Relaxed structures: CaPb2SnTe4

In CaPb2SnTe4, every Ca atom was replaced by Zn, Sr or Ba. Each began in the structure of CaPb2SnTe4, and the atoms and the lattice relaxed within its symmetry.

ZnPb2SnTe4 (P2/m), unstable to distortion according to a learned potential, relaxed in optPBE-vdW (VASP):
{"group": "P2/m", "cell": {"a": 7.776, "b": 4.5, "c": 7.858, "beta": 109.28}, "sites": [["Pb", "1f", 0, 0.5, 0.5], ["Pb", "1g", 0.5, 0, 0.5], ["Sn", "1e", 0.5, 0.5, 0], ["Te", "2m", 0.2425, 0, 0.7674], ["Te", "2n", 0.2291, 0.5, 0.2243], ["Zn", "1a", 0, 0, 0]]}

ZnPb2SnTe4 (P2/m), unstable to distortion according to a learned potential, relaxed in HSE06 (our DFT code):
{"group": "P2/m", "cell": {"a": 7.651, "b": 4.438, "c": 7.749, "beta": 109.26}, "sites": [["Pb", "1f", 0, 0.5, 0.5], ["Pb", "1g", 0.5, 0, 0.5], ["Sn", "1e", 0.5, 0.5, 0], ["Te", "2m", 0.2423, 0, 0.7687], ["Te", "2n", 0.2286, 0.5, 0.2232], ["Zn", "1a", 0, 0, 0]]}

SrPb2SnTe4 (P2/m), relaxed in PBEsol (our DFT code):
{"group": "P2/m", "cell": {"a": 7.899, "b": 4.561, "c": 7.934, "beta": 109.42}, "sites": [["Pb", "1e", 0.5, 0.5, 0], ["Pb", "1g", 0.5, 0, 0.5], ["Sn", "1f", 0, 0.5, 0.5], ["Sr", "1a", 0, 0, 0], ["Te", "2m", 0.2464, 0, 0.7424], ["Te", "2n", 0.2506, 0.5, 0.2566]]}

SrPb2SnTe4 (P2/m), relaxed in optPBE-vdW (VASP):
{"group": "P2/m", "cell": {"a": 8.088, "b": 4.67, "c": 8.106, "beta": 109.46}, "sites": [["Pb", "1e", 0.5, 0.5, 0], ["Pb", "1g", 0.5, 0, 0.5], ["Sn", "1f", 0, 0.5, 0.5], ["Sr", "1a", 0, 0, 0], ["Te", "2m", 0.2467, 0, 0.744], ["Te", "2n", 0.2498, 0.5, 0.2547]]}

SrPb2SnTe4 (P2/m), relaxed in HSE06 (our DFT code):
{"group": "P2/m", "cell": {"a": 7.997, "b": 4.616, "c": 8.019, "beta": 109.43}, "sites": [["Pb", "1e", 0.5, 0.5, 0], ["Pb", "1g", 0.5, 0, 0.5], ["Sn", "1f", 0, 0.5, 0.5], ["Sr", "1a", 0, 0, 0], ["Te", "2m", 0.2467, 0, 0.7427], ["Te", "2n", 0.2509, 0.5, 0.2566]]}

BaPb2SnTe4 (P2/m), unstable to distortion according to a learned potential, relaxed in PBEsol (our DFT code):
{"group": "P2/m", "cell": {"a": 7.987, "b": 4.62, "c": 8.053, "beta": 109.35}, "sites": [["Ba", "1a", 0, 0, 0], ["Pb", "1e", 0.5, 0.5, 0], ["Pb", "1g", 0.5, 0, 0.5], ["Sn", "1f", 0, 0.5, 0.5], ["Te", "2m", 0.2509, 0, 0.738], ["Te", "2n", 0.2593, 0.5, 0.2654]]}

BaPb2SnTe4 (P2/m), unstable to distortion according to a learned potential, relaxed in optPBE-vdW (VASP):
{"group": "P2/m", "cell": {"a": 8.184, "b": 4.735, "c": 8.223, "beta": 109.43}, "sites": [["Ba", "1a", 0, 0, 0], ["Pb", "1e", 0.5, 0.5, 0], ["Pb", "1g", 0.5, 0, 0.5], ["Sn", "1f", 0, 0.5, 0.5], ["Te", "2m", 0.2514, 0, 0.7396], ["Te", "2n", 0.2587, 0.5, 0.2636]]}

BaPb2SnTe4 (P2/m), unstable to distortion according to a learned potential, relaxed in HSE06 (our DFT code):
{"group": "P2/m", "cell": {"a": 8.095, "b": 4.679, "c": 8.139, "beta": 109.37}, "sites": [["Ba", "1a", 0, 0, 0], ["Pb", "1e", 0.5, 0.5, 0], ["Pb", "1g", 0.5, 0, 0.5], ["Sn", "1f", 0, 0.5, 0.5], ["Te", "2m", 0.2513, 0, 0.7383], ["Te", "2n", 0.2597, 0.5, 0.2654]]}

SrPb2SnTe4 (P2/m), held on the lattice of CaPb2SnTe4, relaxed in r2SCAN (our DFT code):
{"group": "P2/m", "cell": {"a": 7.926, "b": 4.564, "c": 7.93, "beta": 109.44}, "sites": [["Pb", "1e", 0.5, 0.5, 0], ["Pb", "1g", 0.5, 0, 0.5], ["Sn", "1f", 0, 0.5, 0.5], ["Sr", "1a", 0, 0, 0], ["Te", "2m", 0.2462, 0, 0.7427], ["Te", "2n", 0.2502, 0.5, 0.2561]]}

SrPb2SnTe4 (P2/m), held on the lattice of CaPb2SnTe4, relaxed in PBEsol (our DFT code):
{"group": "P2/m", "cell": {"a": 7.817, "b": 4.502, "c": 7.827, "beta": 109.45}, "sites": [["Pb", "1e", 0.5, 0.5, 0], ["Pb", "1g", 0.5, 0, 0.5], ["Sn", "1f", 0, 0.5, 0.5], ["Sr", "1a", 0, 0, 0], ["Te", "2m", 0.2461, 0, 0.7424], ["Te", "2n", 0.2501, 0.5, 0.2563]]}

SrPb2SnTe4 (P2/m), held on the lattice of CaPb2SnTe4, relaxed in optPBE-vdW (VASP):
{"group": "P2/m", "cell": {"a": 7.998, "b": 4.605, "c": 8.0, "beta": 109.45}, "sites": [["Pb", "1e", 0.5, 0.5, 0], ["Pb", "1g", 0.5, 0, 0.5], ["Sn", "1f", 0, 0.5, 0.5], ["Sr", "1a", 0, 0, 0], ["Te", "2m", 0.2464, 0, 0.7439], ["Te", "2n", 0.2495, 0.5, 0.2546]]}

SrPb2SnTe4 (P2/m), held on the lattice of CaPb2SnTe4, relaxed in HSE06 (our DFT code):
{"group": "P2/m", "cell": {"a": 7.911, "b": 4.556, "c": 7.914, "beta": 109.45}, "sites": [["Pb", "1e", 0.5, 0.5, 0], ["Pb", "1g", 0.5, 0, 0.5], ["Sn", "1f", 0, 0.5, 0.5], ["Sr", "1a", 0, 0, 0], ["Te", "2m", 0.2464, 0, 0.7427], ["Te", "2n", 0.2505, 0.5, 0.2564]]}
